Computed properties of TiV2B6 (R-3m)

TiV2B6 was built from TiB2 (P6/mmm) by replacing 66.7% of the Ti by V in an ordered pattern.

Method
PBEsol: plane-wave DFT (Quantum ESPRESSO), gave the structure
PET-OMAD-S: machine-learned potential, relaxed for itself

Computing times, on virtual CPUs of a shared Intel Xeon server
Method | k-points | One run
PBEsol (Quantum ESPRESSO) | 7×7×7 | 94 s on 1 CPU
LAK (VASP) | 7×7×7 | not given
PET-OMAD-S | n/a | under 1 s on 1 CPU
One run is the wall time to compute the 9-atom cell from scratch, at fixed geometry with those k-points, plus any analysis of its bands, orbitals and charges, which differs between methods.

The thermal expansion is from quasi-harmonic theory to first order, for the perfect crystal. Against 85 measured crystals, PBEsol's mean coefficient was typically 8% off in insulators and 12% in metals, mostly too low, and one time in ten a quarter off or more. The phonons were computed in supercells, with k-meshes of their own and a smearing of 0.3 eV. The learned potential's expansion is only a rough guide: typically 10% off PBEsol's, and at times a third or more. A metal's electrons add a small part, which the learned potential leaves out. The heat capacity is that of harmonic phonons and any free electrons at the static lattice, with the work of expansion. Against 97 measured crystals, PBEsol's heat capacity was typically 1.5% off, and one time in ten 5% or more.

Structure
The crystal is trigonal (R-3m). Its primitive cell in JSON:
{"lattice_angstrom": [[2.9938, 0.0, 3.0485], [-1.4969, 2.5927, 3.0485], [-1.4969, -2.5927, 3.0485]], "species": ["B", "B", "B", "B", "B", "B", "V", "V", "Ti"], "fractional": [[0.1667, 0.4992, 0.8342], [0.4992, 0.8342, 0.1667], [0.8342, 0.1667, 0.4992], [0.4992, 0.1667, 0.8342], [0.8342, 0.4992, 0.1667], [0.1667, 0.8342, 0.4992], [0.9995, 0.9995, 0.9995], [0.3338, 0.3338, 0.3338], [0.6667, 0.6667, 0.6667]]}

Properties
Property | PBEsol | PET-OMAD-S
Formation energy (eV/atom) | −0.903 | −0.904
Volume per atom (Å³) | 7.89 | 7.88
Mean linear thermal expansion coefficient at 300 K (10⁻⁶/K) | 5.23 | 7.21
Heat capacity at constant pressure at 300 K (J/(K·mol of atoms)) | 15.0 | 15.1

It has no band gap in PBEsol, and the states at the Fermi level are mainly V d.

Stability
At 0 K, PBEsol finds no imaginary vibration at the zone centre. Its PBEsol energy of mixing from TiB2 and VB2 in the P6/mmm structure is +4 meV/atom.